Relaxed structures: Si3N4

The amount of Pd in Si3N4 was varied, by putting it in place of one Si atom (6-fold site) in cells of 56 and 14 atoms. In each cell the atoms and the lattice relaxed.

Si3N4 (Fd-3m), relaxed in CAM-B3LYP+SOC (our DFT code):
{"group": "Fd-3m", "origin": 2, "cell": {"a": 7.711}, "sites": [["N", "32e", 0.0075, 0.0075, 0.7425], ["Si", "8a", 0.125, 0.125, 0.125], ["Si", "16d", 0, 0, 0.5]]}

Pd substituting for Si (6-fold site) in Si3N4 (Fd-3m), 4.17% Pd, relaxed in HSE06 (our DFT code):
{"group": "R-3m", "cell": {"a": 10.943, "c": 13.432}, "sites": [["N", "6c", 0, 0, 0.2439], ["N", "18h", 0.0003, 0.5002, 0.7575], ["N", "18h", 0.0819, 0.1638, 0.9066], ["N", "18h", 0.0883, 0.1766, 0.4195], ["N", "36i", 0.011, 0.2558, 0.2484], ["Pd", "3a", 0, 0, 0], ["Si", "6c", 0, 0, 0.3758], ["Si", "9e", 0, 0.5, 0], ["Si", "18g", 0, 0.2498, 0.5], ["Si", "18h", 0.0023, 0.5011, 0.375], ["Si", "18h", 0.0837, 0.1674, 0.1687]]}

Pd substituting for Si (6-fold site) in Si3N4 (Fd-3m), 4.17% Pd, relaxed in PBEsol (our DFT code):
{"group": "R-3m", "cell": {"a": 10.99, "c": 13.485}, "sites": [["N", "6c", 0, 0, 0.2439], ["N", "18h", 0.0003, 0.5002, 0.7575], ["N", "18h", 0.082, 0.1641, 0.9065], ["N", "18h", 0.0883, 0.1766, 0.4195], ["N", "36i", 0.011, 0.2558, 0.2484], ["Pd", "3a", 0, 0, 0], ["Si", "6c", 0, 0, 0.3757], ["Si", "9e", 0, 0.5, 0], ["Si", "18g", 0, 0.2498, 0.5], ["Si", "18h", 0.0024, 0.5012, 0.3749], ["Si", "18h", 0.0837, 0.1674, 0.1685]]}

Pd substituting for Si (6-fold site) in Si3N4 (Fd-3m), 4.17% Pd, relaxed in r2SCAN (our DFT code):
{"group": "R-3m", "cell": {"a": 10.974, "c": 13.467}, "sites": [["N", "6c", 0, 0, 0.244], ["N", "18h", 0.0003, 0.5002, 0.7574], ["N", "18h", 0.0823, 0.1645, 0.9061], ["N", "18h", 0.0883, 0.1766, 0.4195], ["N", "36i", 0.011, 0.2558, 0.2485], ["Pd", "3a", 0, 0, 0], ["Si", "6c", 0, 0, 0.3758], ["Si", "9e", 0, 0.5, 0], ["Si", "18g", 0, 0.2498, 0.5], ["Si", "18h", 0.0024, 0.5012, 0.375], ["Si", "18h", 0.0837, 0.1675, 0.1687]]}

Pd substituting for Si (6-fold site) in Si3N4 (Fd-3m), 4.17% Pd, relaxed in SOGGA (VASP):
{"group": "R-3m", "cell": {"a": 10.975, "c": 13.467}, "sites": [["N", "6c", 0, 0, 0.2439], ["N", "18h", 0.0004, 0.5002, 0.7575], ["N", "18h", 0.082, 0.164, 0.9066], ["N", "18h", 0.0883, 0.1766, 0.4195], ["N", "36i", 0.0109, 0.2558, 0.2484], ["Pd", "3a", 0, 0, 0], ["Si", "6c", 0, 0, 0.3757], ["Si", "9e", 0, 0.5, 0], ["Si", "18g", 0, 0.2499, 0.5], ["Si", "18h", 0.0023, 0.5012, 0.3749], ["Si", "18h", 0.0837, 0.1674, 0.1685]]}

Pd substituting for Si (6-fold site) in Si3N4 (Fd-3m), 4.17% Pd, relaxed in r2SCAN+SOC (our DFT code):
{"group": "R-3m", "cell": {"a": 10.974, "c": 13.467}, "sites": [["N", "6c", 0, 0, 0.244], ["N", "18h", 0.0003, 0.5002, 0.7574], ["N", "18h", 0.0823, 0.1645, 0.9061], ["N", "18h", 0.0883, 0.1766, 0.4195], ["N", "36i", 0.011, 0.2558, 0.2485], ["Pd", "3a", 0, 0, 0], ["Si", "6c", 0, 0, 0.3758], ["Si", "9e", 0, 0.5, 0], ["Si", "18g", 0, 0.2498, 0.5], ["Si", "18h", 0.0024, 0.5012, 0.375], ["Si", "18h", 0.0837, 0.1675, 0.1687]]}

Pd substituting for Si (6-fold site) in Si3N4 (Fd-3m), 4.17% Pd, relaxed in CAM-B3LYP+SOC (our DFT code):
{"group": "R-3m", "cell": {"a": 10.943, "c": 13.435}, "sites": [["N", "6c", 0, 0, 0.244], ["N", "18h", 0.0003, 0.5002, 0.7575], ["N", "18h", 0.0819, 0.1637, 0.9068], ["N", "18h", 0.0883, 0.1766, 0.4196], ["N", "36i", 0.011, 0.2558, 0.2484], ["Pd", "3a", 0, 0, 0], ["Si", "6c", 0, 0, 0.3758], ["Si", "9e", 0, 0.5, 0], ["Si", "18g", 0, 0.2498, 0.5], ["Si", "18h", 0.0023, 0.5011, 0.375], ["Si", "18h", 0.0838, 0.1675, 0.1688]]}

Pd substituting for Si (6-fold site) in Si3N4 (Fd-3m), 16.7% Pd, relaxed in HSE06 (our DFT code):
{"group": "R-3m", "cell": {"a": 5.527, "c": 13.681}, "sites": [["N", "6c", 0, 0, 0.2558], ["N", "18h", 0.0107, 0.5054, 0.2586], ["Pd", "3b", 0, 0, 0.5], ["Si", "6c", 0, 0, 0.1242], ["Si", "9e", 0, 0.5, 0]]}

Pd substituting for Si (6-fold site) in Si3N4 (Fd-3m), 16.7% Pd, relaxed in PBEsol (our DFT code):
{"group": "R-3m", "cell": {"a": 5.551, "c": 13.726}, "sites": [["N", "6c", 0, 0, 0.2559], ["N", "18h", 0.0102, 0.5051, 0.2587], ["Pd", "3b", 0, 0, 0.5], ["Si", "6c", 0, 0, 0.1244], ["Si", "9e", 0, 0.5, 0]]}

Pd substituting for Si (6-fold site) in Si3N4 (Fd-3m), 16.7% Pd, relaxed in r2SCAN (our DFT code):
{"group": "R-3m", "cell": {"a": 5.548, "c": 13.724}, "sites": [["N", "6c", 0, 0, 0.2557], ["N", "18h", 0.0097, 0.5048, 0.259], ["Pd", "3b", 0, 0, 0.5], ["Si", "6c", 0, 0, 0.1241], ["Si", "9e", 0, 0.5, 0]]}

Pd substituting for Si (6-fold site) in Si3N4 (Fd-3m), 16.7% Pd, relaxed in LDA (Quantum ESPRESSO):
{"group": "R-3m", "cell": {"a": 5.518, "c": 13.657}, "sites": [["N", "6c", 0, 0, 0.2558], ["N", "18h", 0.0099, 0.5049, 0.2589], ["Pd", "3b", 0, 0, 0.5], ["Si", "6c", 0, 0, 0.1243], ["Si", "9e", 0, 0.5, 0]]}

Pd substituting for Si (6-fold site) in Si3N4 (Fd-3m), 16.7% Pd, relaxed in SOGGA (VASP):
{"group": "R-3m", "cell": {"a": 5.542, "c": 13.703}, "sites": [["N", "6c", 0, 0, 0.256], ["N", "18h", 0.0103, 0.5051, 0.2586], ["Pd", "3b", 0, 0, 0.5], ["Si", "6c", 0, 0, 0.1246], ["Si", "9e", 0, 0.5, 0]]}

Pd substituting for Si (6-fold site) in Si3N4 (Fd-3m), 16.7% Pd, relaxed in r2SCAN+SOC (our DFT code):
{"group": "R-3m", "cell": {"a": 5.548, "c": 13.724}, "sites": [["N", "6c", 0, 0, 0.2557], ["N", "18h", 0.0097, 0.5048, 0.259], ["Pd", "3b", 0, 0, 0.5], ["Si", "6c", 0, 0, 0.124], ["Si", "9e", 0, 0.5, 0]]}

Pd substituting for Si (6-fold site) in Si3N4 (Fd-3m), 16.7% Pd, relaxed in CAM-B3LYP+SOC (our DFT code):
{"group": "R-3m", "cell": {"a": 5.529, "c": 13.695}, "sites": [["N", "6c", 0, 0, 0.2558], ["N", "18h", 0.0109, 0.5055, 0.2585], ["Pd", "3b", 0, 0, 0.5], ["Si", "6c", 0, 0, 0.1239], ["Si", "9e", 0, 0.5, 0]]}
